Ti4CdC2As (P-6m2)

Ti4CdC2As was derived from Hf4SnC2As (P-6m2) by replacing Sn by Cd, then replacing Hf by Ti.

Method
VASP relaxed the cell in r2SCAN, with PBE PAW potentials (C, Ti_sv, As, Cd), a 520 eV cutoff, Gaussian smearing of 0.1 eV. That geometry also served for RPA@r2SCAN (VASP). A copy was also relaxed with PBEsol (VASP) and the machine-learned potential SevenNet-0.

Computing times, on virtual CPUs of a shared Intel Xeon server
Method | k-points | One run
r2SCAN (VASP) | 13×13×3 | not given
r2SCAN (GPAW) | 13×13×3 | 2.4 min on 4 CPUs
PBEsol (VASP) | 13×13×3 | not given
r2SCAN+rVV10 (VASP) | 13×13×3 | not given
RPA@r2SCAN (VASP) | n/a | not given
SevenNet-0 | n/a | under 1 s on 1 CPU
One run is the wall time to compute the 8-atom cell from scratch, at fixed geometry with those k-points, plus any analysis of its bands, orbitals and charges, which differs between methods. The RPA's time for a cell covers about twenty starts of its program, on the primitive cell and several k-meshes, which count as one run.

The formation energy's elemental references include diamond-cubic C. The RPA's numerical error is about 5 meV per atom in a crystal with a clear gap and 15 in one without, or at times three times that, so it doesn't resolve smaller differences. The density of states is a broadened average over interpolated bands, and can be 20% or more from the value at the Fermi level itself.

Structure
The crystal is hexagonal (P-6m2). Its primitive cell in POSCAR format:
Ti4CdC2As
1.0
3.145 0 0
-1.5725 2.7237 0
0 0 13.2372
C As Cd Ti
2 1 1 4
Direct
0.6667 0.3333 0.269
0.6667 0.3333 0.731
0.3333 0.6667 0.5
0 0 0
0 0 0.3568
0 0 0.6432
0.3333 0.6667 0.1859
0.3333 0.6667 0.8141

Stability
At 0 K, SevenNet-0 finds it unstable, with imaginary vibration in a supercell of 32 atoms (down to 83i cm⁻¹).

Properties
Formation energy (eV/atom): r2SCAN gives −0.842, PBEsol gives −0.787, RPA@r2SCAN gives −0.747, SevenNet-0 gives −0.799
Volume per atom (Å³): r2SCAN gives 14.17, PBEsol gives 13.78, SevenNet-0 gives 14.47
Bulk modulus (GPa): SevenNet-0 gives 122
Density of states at E_F (states/eV per atom): r2SCAN gives 0.63, PBEsol gives 0.67

It has no band gap in r2SCAN, and the states at the Fermi level are mainly Ti d.